NaLiSe (R-3m)

NaLiSe was modelled from NaHSe (R-3m) by replacing H by Li.

VASP relaxed the cell in HSE06, with PBE PAW potentials (Li_sv, Na_pv, Se), a 520 eV cutoff, Gaussian smearing of 0.02 eV, 25% exact exchange screened at 0.2 1/Å, and energies, forces and stresses corrected to twice the k-points along each axis by r2SCAN's change. A copy was also relaxed with r2SCAN (VASP) and the machine-learned potential MACE-MPA-0.

Computing times, on virtual CPUs of a shared Intel Xeon server
Method | k-points | One run
HSE06 (VASP) | 5×5×5 | not given
r2SCAN (VASP) | 5×5×5 | not given
SCAN (GPAW) | 5×5×5 | 2 min on 2 CPUs
mTASK (VASP) | 5×5×5 | not given
SCAN0 (VASP) | 4×4×4 | not given
MACE-MPA-0 | n/a | under 1 s on 1 CPU
One run is the wall time to compute the 6-atom cell from scratch, at fixed geometry with those k-points, plus any analysis of its bands, orbitals and charges, which differs between methods. Semilocal runs correct the energies, forces and stresses of HSE06 (VASP) and SCAN0 (VASP) for a coarse k-mesh, and a single run's time leaves them out.

An atom moved by 1.1 Å as the cell relaxed, so its bonds may not be those that it was built with. The cell's proportions changed by 33% as it relaxed. A machine-learned potential finds that this structure, once disturbed, distorts and gains at least 130 meV per atom.

data_NaLiSe
_symmetry_space_group_name_H-M 'R-3m'
_symmetry_Int_Tables_number 166
_cell_length_a 4.353
_cell_length_b 4.353
_cell_length_c 22.653
_cell_angle_alpha 90
_cell_angle_beta 90
_cell_angle_gamma 120
loop_
_atom_site_label
_atom_site_fract_x
_atom_site_fract_y
_atom_site_fract_z
Li1 0 0 0.1231
Na1 0 0 0
Na2 0 0 0.5
Se1 0 0 0.2398

Property | HSE06 | r2SCAN | MACE-MPA-0
Band gap (eV) | 3.53 | 3.36 | n/a
Formation energy (eV/atom) | −1.161 | −1.234 | −1.042
Volume per atom (Å³) | 20.65 | 20.53 | 21.18
Harmonic-mean electron mass (m_e) | n/a | 0.277 | n/a

In HSE06 the gap is direct; the valence edge is mainly Se p; the conduction edge is mainly Se s and Na s. mTASK in the program VASP disagrees on the band gap, giving 6.34 eV. SCAN0 typically makes a semiconductor's gap 0.7 eV too wide. The hybrid SCAN0 in the program VASP disagrees on the band gap, giving 4.73 eV.

At 0 K, PBEsol in the program VASP finds it unstable, with imaginary vibration at the zone centre (down to 40i cm⁻¹).